Relaxed structures: CsLi3S2

Biaxial strain was applied to CsLi3S2 in the (0001) plane. Positive strain is tensile. Indices refer to the conventional cell of the ordered crystal (P-3m1). The atoms and the rest of the lattice relaxed, so that the only stress is the imposed one.

CsLi3S2 (P-3m1), relaxed in PBE (Quantum ESPRESSO):
{"group": "P-3m1", "cell": {"a": 5.904, "c": 6.685}, "sites": [["Cs", "1b", 0, 0, 0.5], ["Li", "3e", 0, 0.5, 0], ["S", "2d", "1/3", "2/3", 0.7848]]}

CsLi3S2 (P-3m1), relaxed in PW91 (GPAW):
{"group": "P-3m1", "cell": {"a": 5.912, "c": 6.725}, "sites": [["Cs", "1b", 0, 0, 0.5], ["Li", "3e", 0, 0.5, 0], ["S", "2d", "1/3", "2/3", 0.7839]]}

CsLi3S2 (P-3m1), -2% biaxial strain in the (0001) plane, relaxed in r2SCAN (VASP) (doubtful):
{"group": "P-3m1", "cell": {"a": 5.82, "c": 6.598}, "sites": [["Cs", "1b", 0, 0, 0.5], ["Li", "3e", 0, 0.5, 0], ["S", "2d", "1/3", "2/3", 0.7794]]}

CsLi3S2 (P-3m1), -2% biaxial strain in the (0001) plane, relaxed in PBE (Quantum ESPRESSO):
{"group": "P-3m1", "cell": {"a": 5.79, "c": 6.822}, "sites": [["Cs", "1b", 0, 0, 0.5], ["Li", "3e", 0, 0.5, 0], ["S", "2d", "1/3", "2/3", 0.7843]]}

CsLi3S2 (P-3m1), -2% biaxial strain in the (0001) plane, relaxed in PW91 (GPAW):
{"group": "P-3m1", "cell": {"a": 5.804, "c": 6.83}, "sites": [["Cs", "1b", 0, 0, 0.5], ["Li", "3e", 0, 0.5, 0], ["S", "2d", "1/3", "2/3", 0.7828]]}

CsLi3S2 (P-3m1), -1% biaxial strain in the (0001) plane, relaxed in r2SCAN (VASP) (doubtful):
{"group": "P-3m1", "cell": {"a": 5.88, "c": 6.417}, "sites": [["Cs", "1b", 0, 0, 0.5], ["Li", "3e", 0, 0.5, 0], ["S", "2d", "1/3", "2/3", 0.7765]]}

CsLi3S2 (P-3m1), -1% biaxial strain in the (0001) plane, relaxed in PBE (Quantum ESPRESSO):
{"group": "P-3m1", "cell": {"a": 5.849, "c": 6.752}, "sites": [["Cs", "1b", 0, 0, 0.5], ["Li", "3e", 0, 0.5, 0], ["S", "2d", "1/3", "2/3", 0.7845]]}

CsLi3S2 (P-3m1), -1% biaxial strain in the (0001) plane, relaxed in PW91 (GPAW):
{"group": "P-3m1", "cell": {"a": 5.864, "c": 6.762}, "sites": [["Cs", "1b", 0, 0, 0.5], ["Li", "3e", 0, 0.5, 0], ["S", "2d", "1/3", "2/3", 0.7831]]}

CsLi3S2 (P-3m1), +1% biaxial strain in the (0001) plane, relaxed in r2SCAN (VASP) (doubtful):
{"group": "P-3m1", "cell": {"a": 5.999, "c": 6.237}, "sites": [["Cs", "1b", 0, 0, 0.5], ["Li", "3e", 0, 0.5, 0], ["S", "2d", "1/3", "2/3", 0.7757]]}

CsLi3S2 (P-3m1), +1% biaxial strain in the (0001) plane, relaxed in PBE (Quantum ESPRESSO):
{"group": "P-3m1", "cell": {"a": 5.968, "c": 6.604}, "sites": [["Cs", "1b", 0, 0, 0.5], ["Li", "3e", 0, 0.5, 0], ["S", "2d", "1/3", "2/3", 0.785]]}

CsLi3S2 (P-3m1), +1% biaxial strain in the (0001) plane, relaxed in PW91 (GPAW):
{"group": "P-3m1", "cell": {"a": 5.982, "c": 6.598}, "sites": [["Cs", "1b", 0, 0, 0.5], ["Li", "3e", 0, 0.5, 0], ["S", "2d", "1/3", "2/3", 0.7831]]}

CsLi3S2 (P-3m1), +2% biaxial strain in the (0001) plane, relaxed in r2SCAN (VASP):
{"group": "P-3m1", "cell": {"a": 6.058, "c": 6.081}, "sites": [["Cs", "1b", 0, 0, 0.5], ["Li", "3e", 0, 0.5, 0], ["S", "2d", "1/3", "2/3", 0.7733]]}

CsLi3S2 (P-3m1), +2% biaxial strain in the (0001) plane, relaxed in PBE (Quantum ESPRESSO):
{"group": "P-3m1", "cell": {"a": 6.027, "c": 6.528}, "sites": [["Cs", "1b", 0, 0, 0.5], ["Li", "3e", 0, 0.5, 0], ["S", "2d", "1/3", "2/3", 0.7853]]}

CsLi3S2 (P-3m1), +2% biaxial strain in the (0001) plane, relaxed in PW91 (GPAW):
{"group": "P-3m1", "cell": {"a": 6.041, "c": 6.536}, "sites": [["Cs", "1b", 0, 0, 0.5], ["Li", "3e", 0, 0.5, 0], ["S", "2d", "1/3", "2/3", 0.7837]]}

CsLi3S2 (P-3m1), +2% biaxial strain in the (0001) plane, other dimensions held, relaxed in r2SCAN (VASP) (doubtful):
{"group": "P-3m1", "cell": {"a": 6.058, "c": 6.323}, "sites": [["Cs", "1b", 0, 0, 0.5], ["Li", "3e", 0, 0.5, 0], ["S", "2d", "1/3", "2/3", 0.7809]]}

CsLi3S2 (P-3m1), +2% biaxial strain in the (0001) plane, other dimensions held, relaxed in PBE (Quantum ESPRESSO):
{"group": "P-3m1", "cell": {"a": 6.027, "c": 6.681}, "sites": [["Cs", "1b", 0, 0, 0.5], ["Li", "3e", 0, 0.5, 0], ["S", "2d", "1/3", "2/3", 0.7895]]}

CsLi3S2 (P-3m1), +2% biaxial strain in the (0001) plane, other dimensions held, relaxed in PW91 (GPAW):
{"group": "P-3m1", "cell": {"a": 6.041, "c": 6.688}, "sites": [["Cs", "1b", 0, 0, 0.5], ["Li", "3e", 0, 0.5, 0], ["S", "2d", "1/3", "2/3", 0.788]]}
